Relaxed structures: In2TeS

The S and Te atoms of In2TeS were arranged in different patterns on the sites that they share. All patterns used one cell of 16 atoms with 8 of these sites, and the atoms and the lattice relaxed.

In2TeS (Fmmm), relaxed in LDA (VASP):
{"group": "Fmmm", "cell": {"a": 6.812, "b": 11.21, "c": 11.282}, "sites": [["In", "8f", 0.25, 0.25, 0.25], ["In", "8g", 0.2342, 0, 0.5], ["S", "8i", 0, 0, 0.3302], ["Te", "8h", 0, 0.1888, 0]]}
